Relaxed structures: GaP

Superlattices of GaP and GaAs were built with (10-10) interfaces. Each has n planes of P and then n of As, and n was varied. Each stands free: its atoms and lattice relaxed, so the two kinds of layer share one in-plane lattice. The two pure crystals are given unstrained, in the same structure.

Ga2AsP (P2/m), 1 + 1 superlattice, relaxed in PBE (VASP):
{"group": "P2/m", "cell": {"a": 6.891, "b": 3.979, "c": 6.959, "beta": 109.25}, "sites": [["As", "2m", 0.0616, 0, 0.1854], ["Ga", "2m", 0.4437, 0, 0.309], ["Ga", "2n", 0.0716, 0.5, 0.6886], ["P", "2n", 0.4435, 0.5, 0.8285]]}

Ga2AsP (P21/m), 2 + 2 superlattice, relaxed in PBE (VASP):
{"group": "P2_1/m", "cell": {"a": 8.024, "b": 3.978, "c": 11.282, "beta": 90.66}, "sites": [["As", "2e", 0.2473, 0.25, 0.4354], ["As", "2e", 0.4957, 0.25, 0.3096], ["Ga", "2e", 0.0013, 0.75, 0.6986], ["Ga", "2e", 0.243, 0.25, 0.9421], ["Ga", "2e", 0.2462, 0.75, 0.5673], ["Ga", "2e", 0.4947, 0.75, 0.1777], ["P", "2e", 0.0097, 0.75, 0.1787], ["P", "2e", 0.2355, 0.75, 0.0651]]}
